Relaxed structures: PtPdTe2Se2

In PtPdTe2Se2, one Te atom in 8 (next to 2 Pd and 1 Pt) was replaced by P or I. All runs used one cell of 24 atoms, in which the atoms and the lattice relaxed.

PtPdTe2Se2 (Pm), relaxed in r2SCAN (VASP):
{"group": "Pm", "cell": {"a": 5.178, "b": 3.916, "c": 6.8, "beta": 90.12}, "sites": [["Pd", "1a", 0.9898, 0, 0.8323], ["Pt", "1b", 0.9931, 0.5, 0.3339], ["Se", "1a", 0.7439, 0, 0.1721], ["Se", "1b", 0.7516, 0.5, 0.662], ["Te", "1a", 0.2645, 0, 0.4977], ["Te", "1b", 0.257, 0.5, 0.002]]}

PtPdTe2Se2 (Pm), relaxed in PBE (VASP):
{"group": "Pm", "cell": {"a": 5.108, "b": 3.953, "c": 6.865, "beta": 90.14}, "sites": [["Pd", "1a", 0.9892, 0, 0.8324], ["Pt", "1b", 0.9924, 0.5, 0.3339], ["Se", "1a", 0.7413, 0, 0.1713], ["Se", "1b", 0.7491, 0.5, 0.6618], ["Te", "1a", 0.2678, 0, 0.4982], ["Te", "1b", 0.2601, 0.5, 0.0023]]}

P substituting for Te (next to 2 Pd and 1 Pt) in PtPdTe2Se2 (Pm), 1 in 8, relaxed in r2SCAN (VASP):
24
Lattice="-5.1744 0 6.7533 5.1533 0 6.7377 5.1638 7.786 -0.0078" pbc="T T T"
Pd 0.032 0.009 1.153
Se 1.276 1.945 2.28
Te 3.768 3.896 3.439
Te 3.768 7.783 3.439
Pt 0.012 1.97 4.49
Pt 5.169 5.839 4.594
Se 1.303 0.008 5.606
Se 1.323 3.902 5.576
Se 6.466 3.885 5.598
Se 1.323 7.777 5.576
Te -1.365 1.93 6.745
Te 3.799 1.962 6.737
P 4.139 5.839 6.717
Te 8.984 5.839 6.718
Pd 5.184 3.971 7.804
Pd 5.184 7.708 7.804
Pd 0.021 3.884 7.898
Se 1.265 1.948 9.025
Se 1.259 5.839 9.025
Se 6.431 5.839 8.979
Te 3.763 3.916 10.068
Te 3.763 7.763 10.068
Pt 0.001 1.923 11.236
Pt 5.175 5.839 11.208

P substituting for Te (next to 2 Pd and 1 Pt) in PtPdTe2Se2 (Pm), 1 in 8, relaxed in PBE (VASP):
24
Lattice="-5.1178 0 6.8179 5.0875 0 6.795 5.1027 7.8603 -0.0115" pbc="T T T"
Pd 0.034 0.01 1.162
Se 1.268 1.969 2.299
Te 3.702 3.932 3.467
Te 3.702 7.859 3.467
Pt 0.01 1.991 4.532
Pt 5.109 5.895 4.633
Se 1.314 3.936 5.626
Se 6.406 3.919 5.645
Se 1.314 7.854 5.626
Se 1.304 0.011 5.656
Te -1.369 1.949 6.805
Te 3.734 1.981 6.794
P 4.094 5.895 6.771
Te 8.859 5.895 6.77
Pd 5.12 4.01 7.87
Pd 5.12 7.78 7.87
Pd 0.018 3.92 7.969
Se 1.253 1.961 9.105
Se 1.244 5.895 9.117
Se 6.363 5.895 9.061
Te 3.686 3.954 10.153
Te 3.686 7.836 10.153
Pt -0.005 1.939 11.338
Pt 5.107 5.895 11.304

I substituting for Te (next to 2 Pd and 1 Pt) in PtPdTe2Se2 (Pm), 1 in 8, relaxed in r2SCAN (VASP) (doubtful):
24
Lattice="-5.0782 0 6.8571 5.2789 0 7.0051 5.1785 7.802 0.074" pbc="T T T"
Pd 0.066 0.014 1.159
Se 1.269 2.013 2.327
Te -1.323 0.004 3.48
Te 3.856 3.897 3.554
Pt 0.088 1.951 4.611
Pt 5.343 5.852 4.574
Se 1.551 0.022 5.497
Se 6.73 3.879 5.571
Se -3.819 0.006 5.653
Se 1.359 3.895 5.727
Te -1.16 1.885 6.956
Te 4.019 2.016 7.03
I 4.018 5.852 6.962
Te 9.088 5.852 7.146
Pd 0.166 3.887 8.09
Pd 5.388 3.909 8.236
Pd 5.388 7.794 8.236
Se 1.407 5.852 9.225
Se 1.369 1.888 9.258
Se 6.558 5.852 9.455
Te -1.326 0.007 10.548
Te 3.852 3.894 10.622
Pt 0.189 1.95 11.542
Pt 5.297 5.852 11.702

I substituting for Te (next to 2 Pd and 1 Pt) in PtPdTe2Se2 (Pm), 1 in 8, relaxed in PBE (VASP):
24
Lattice="-5.0367 0 6.8929 5.1949 0 7.0115 5.1158 7.8989 0.0593" pbc="T T T"
Pd 0.066 0.009 1.162
Se 1.265 2.023 2.329
Te -1.342 0.007 3.489
Te 3.774 3.942 3.549
Pt 0.078 1.973 4.626
Pt 5.239 5.924 4.602
Se 1.495 0.013 5.565
Se 6.611 3.936 5.624
Se -3.763 0.02 5.683
Se 1.353 3.93 5.742
Te -1.194 1.923 6.974
Te 3.922 2.027 7.033
I 3.904 5.924 6.987
Te 8.959 5.924 7.117
Pd 0.145 3.94 8.114
Pd 5.301 3.954 8.231
Pd 5.301 7.894 8.231
Se 1.344 1.927 9.281
Se 1.363 5.924 9.275
Se 6.492 5.924 9.436
Te -1.327 0 10.558
Te 3.789 3.949 10.617
Pt 0.157 1.976 11.579
Pt 5.24 5.924 11.702
